Computed properties of NiFeSeTe (Pmm2)

NiFeSeTe was built from MnFeSeTe (Pmm2; itself made from FeTe by substitution) by replacing Mn by Ni.

Method
Structure relaxed by rev-vdW-DF2 in the program VASP. Also run on that structure: r2SCAN+rVV10 (VASP).

Computing times, on virtual CPUs of a shared server
Method | k-points | One run
rev-vdW-DF2 (VASP) | 10×10×6 | 2.5 min on 8 CPUs
r2SCAN+rVV10 (VASP) | 10×10×6 | 28 min on 4 CPUs
One run is the wall time to compute the 4-atom cell from scratch, at fixed geometry with those k-points, plus any analysis of its bands, orbitals and charges, which differs between methods.

The density of states is a broadened average over interpolated bands, and can be 20% or more from the value at the Fermi level itself. The Fermi velocity is from interpolated bands, which at times puts it 10 to 20% too low. The spins were started parallel, and another order may lie lower.

Properties
Property | rev-vdW-DF2 | r2SCAN+rVV10
Formation energy (eV/atom) | −0.172 | n/a
Spin moment per atom (μB) | 0.38 | 0.79
Volume per atom (Å³) | 19.51 | n/a
Density of states at E_F (states/eV per atom) | 0.80 | 0.96
Mean Fermi velocity (10⁵ m/s) | 2.6 | 2.5

It has no band gap in rev-vdW-DF2, and the states at the Fermi level are mainly Fe d and Ni d. Local-orbital LDA in the program CP2K has no result, as it didn't converge within the allowed steps.

Structure
{"space_group": "Pmm2 (No. 25)", "abc_angstrom": [3.665, 3.698, 5.757], "angles": [90, 90, 90], "sites": [["Ni", "1a", 0, 0, 0.9879], ["Fe", "1d", 0.5, 0.5, 0.9891], ["Se", "1b", 0, 0.5, 0.7358], ["Te", "1c", 0.5, 0, 0.2872]]}